Relaxed structures: Ba4PBiO

One point defect at a time was put into Ba4PBiO: P vacancy; Bi-on-P antisite. The perfect cell has 35 atoms. Its lattice was held, and the atoms relaxed.

A neutral P vacancy in Ba4PBiO (I4mm), 35-atom cell, spin-polarized, relaxed in r2SCAN:
{"group": "I4", "cell": {"a": 11.581, "c": 18.374}, "sites": [["Ba", "2a", 0, 0, 0.2014], ["Ba", "2a", 0, 0, 0.8388], ["Ba", "4b", 0, 0.5, 0.0331], ["Ba", "8c", 0.0994, 0.1991, 0.0398], ["Ba", "8c", 0.1031, 0.6769, 0.7], ["Ba", "8c", 0.1034, 0.2047, 0.5398], ["Ba", "8c", 0.1058, 0.7025, 0.338], ["Bi", "2a", 0, 0, 0.398], ["Bi", "8c", 0.0989, 0.7023, 0.8939], ["O", "2a", 0, 0, 0.0625], ["O", "8c", 0.0986, 0.7, 0.5618], ["P", "8c", 0.0968, 0.6992, 0.1636]]}

A neutral P vacancy in Ba4PBiO (I4mm), 35-atom cell, spin-polarized, relaxed in PBEsol:
{"group": "I4", "cell": {"a": 11.411, "c": 18.153}, "sites": [["Ba", "2a", 0, 0, 0.2017], ["Ba", "2a", 0, 0, 0.8388], ["Ba", "4b", 0, 0.5, 0.033], ["Ba", "8c", 0.0994, 0.1992, 0.0398], ["Ba", "8c", 0.1028, 0.6761, 0.7001], ["Ba", "8c", 0.1039, 0.2051, 0.5392], ["Ba", "8c", 0.1057, 0.7023, 0.3377], ["Bi", "2a", 0, 0, 0.3979], ["Bi", "8c", 0.0986, 0.703, 0.8935], ["O", "2a", 0, 0, 0.064], ["O", "8c", 0.0982, 0.7004, 0.563], ["P", "8c", 0.097, 0.6989, 0.1632]]}

A neutral P vacancy in Ba4PBiO (I4mm), 35-atom cell, spin-polarized, relaxed in r2SCAN+rVV10:
{"group": "I4", "cell": {"a": 11.511, "c": 18.259}, "sites": [["Ba", "2a", 0, 0, 0.2018], ["Ba", "2a", 0, 0, 0.8383], ["Ba", "4b", 0, 0.5, 0.0331], ["Ba", "8c", 0.0993, 0.1991, 0.0393], ["Ba", "8c", 0.1033, 0.2046, 0.5396], ["Ba", "8c", 0.1042, 0.6774, 0.7003], ["Ba", "8c", 0.1052, 0.7023, 0.3388], ["Bi", "2a", 0, 0, 0.398], ["Bi", "8c", 0.099, 0.7024, 0.8938], ["O", "2a", 0, 0, 0.0621], ["O", "8c", 0.0988, 0.7, 0.5613], ["P", "8c", 0.0975, 0.6996, 0.1639]]}

A neutral Bi-on-P antisite in Ba4PBiO (I4mm), 35-atom cell, relaxed in r2SCAN:
{"group": "I4", "cell": {"a": 11.581, "c": 18.374}, "sites": [["Ba", "2a", 0, 0, 0.1975], ["Ba", "2a", 0, 0, 0.8582], ["Ba", "4b", 0, 0.5, 0.039], ["Ba", "8c", 0.1005, 0.2011, 0.0405], ["Ba", "8c", 0.1012, 0.6951, 0.6993], ["Ba", "8c", 0.1018, 0.2037, 0.5361], ["Ba", "8c", 0.1025, 0.7, 0.3375], ["Bi", "2a", 0, 0, 0.3926], ["Bi", "2a", 0, 0, 0.673], ["Bi", "8c", 0.0989, 0.6981, 0.8942], ["O", "2a", 0, 0, 0.0558], ["O", "8c", 0.0991, 0.7006, 0.5603], ["P", "8c", 0.0973, 0.7021, 0.1626]]}

A neutral Bi-on-P antisite in Ba4PBiO (I4mm), 35-atom cell, relaxed in PBEsol:
{"group": "I4", "cell": {"a": 11.411, "c": 18.153}, "sites": [["Ba", "2a", 0, 0, 0.1979], ["Ba", "2a", 0, 0, 0.8579], ["Ba", "4b", 0, 0.5, 0.0389], ["Ba", "8c", 0.1008, 0.2011, 0.0404], ["Ba", "8c", 0.1012, 0.6945, 0.6998], ["Ba", "8c", 0.102, 0.2039, 0.536], ["Ba", "8c", 0.1028, 0.7001, 0.3367], ["Bi", "2a", 0, 0, 0.3926], ["Bi", "2a", 0, 0, 0.6728], ["Bi", "8c", 0.0986, 0.698, 0.8941], ["O", "2a", 0, 0, 0.0573], ["O", "8c", 0.0988, 0.7009, 0.5615], ["P", "8c", 0.0974, 0.702, 0.1617]]}

A neutral Bi-on-P antisite in Ba4PBiO (I4mm), 35-atom cell, relaxed in r2SCAN+rVV10:
{"group": "I4", "cell": {"a": 11.511, "c": 18.259}, "sites": [["Ba", "2a", 0, 0, 0.1976], ["Ba", "2a", 0, 0, 0.8591], ["Ba", "4b", 0, 0.5, 0.0389], ["Ba", "8c", 0.1007, 0.2012, 0.04], ["Ba", "8c", 0.1015, 0.6949, 0.6997], ["Ba", "8c", 0.1018, 0.2036, 0.5358], ["Ba", "8c", 0.1025, 0.7, 0.3383], ["Bi", "2a", 0, 0, 0.3925], ["Bi", "2a", 0, 0, 0.6733], ["Bi", "8c", 0.0988, 0.698, 0.8942], ["O", "2a", 0, 0, 0.0546], ["O", "8c", 0.099, 0.7007, 0.5598], ["P", "8c", 0.0975, 0.7022, 0.1628]]}
